Crystal record: Ga4BP5 (I-4)

This crystal was built from Ga4BAs5 (I-4; itself made from GaAs by substitution) by replacing As by P.

How was it computed?
Our DFT code relaxed the cell in r2SCAN, with our DFT code's soft PAW datasets, plane waves to 500 eV, Gaussian smearing of 0.02 eV. That geometry also served for the hybrid HSE06 (VASP).

Computing times, on virtual CPUs of a shared AMD EPYC server
Method | k-points | One run
r2SCAN (our DFT code) | 5×5×5 | 41 s on 1 CPU
GLLB-SC (GPAW) | 5×5×5 | not given
HSE06 (VASP) | 3×3×3 | not given
HISS (our DFT code) | 3×3×3 | 64 s on 1 CPU
One run is the wall time to compute the 10-atom cell from scratch, at fixed geometry with those k-points, plus any analysis of its bands, orbitals and charges, which differs between methods. Semilocal runs correct the energies, forces and stresses of HISS (our DFT code) for a coarse k-mesh, and a single run's time leaves them out.

The formation energy's elemental references include orthorhombic P. For the thermal conductivity, force constants were fitted to randomly displaced supercells, with k-meshes of their own, for the phonons' Boltzmann equation with three-phonon, four-phonon and isotope scattering. The crystal is perfect, ordered and at its 0 K volume, and conduction and scattering by electrons are left out. With r2SCAN or PBEsol, half of about 90 measured crystals came within a fifth and nine in ten within a factor of 2, not counting the softest and most anharmonic, for which no value is given. A random alloy can conduct several times less than an ordered one, and tens of times less if its masses differ widely. A learned potential lacks long-range dipole forces, and is typically 10 to 25% from DFT.

Where are the atoms?
data_Ga4BP5
_symmetry_space_group_name_H-M 'I-4'
_symmetry_Int_Tables_number 82
_cell_length_a 8.307
_cell_length_b 8.307
_cell_length_c 5.277
_cell_angle_alpha 90
_cell_angle_beta 90
_cell_angle_gamma 90
loop_
_atom_site_label
_atom_site_fract_x
_atom_site_fract_y
_atom_site_fract_z
B1 0 0.5 0.25
Ga1 0.3975 0.2918 0.2489
P1 0 0 0.5
P2 0.0867 0.6803 0.0337

What does the calculation predict?
Method | Band gap (eV) | Formation energy (eV/atom) | Volume per atom (Å³) | Mean lattice thermal conductivity at 300 K (W/(m K))
r2SCAN | 1.68 | −0.446 | 18.21 | 42.1
HSE06 | 2.13 | n/a | n/a | n/a

In r2SCAN the gap is indirect; the valence edge is mainly P p; the conduction edge is mainly Ga p, Ga s and P p. The tight-binding model GFN1-xTB disagrees on the volume per atom, giving 20.10 Å³.

What is known of its stability?
At 0 K, r2SCAN finds no imaginary vibration at the zone centre.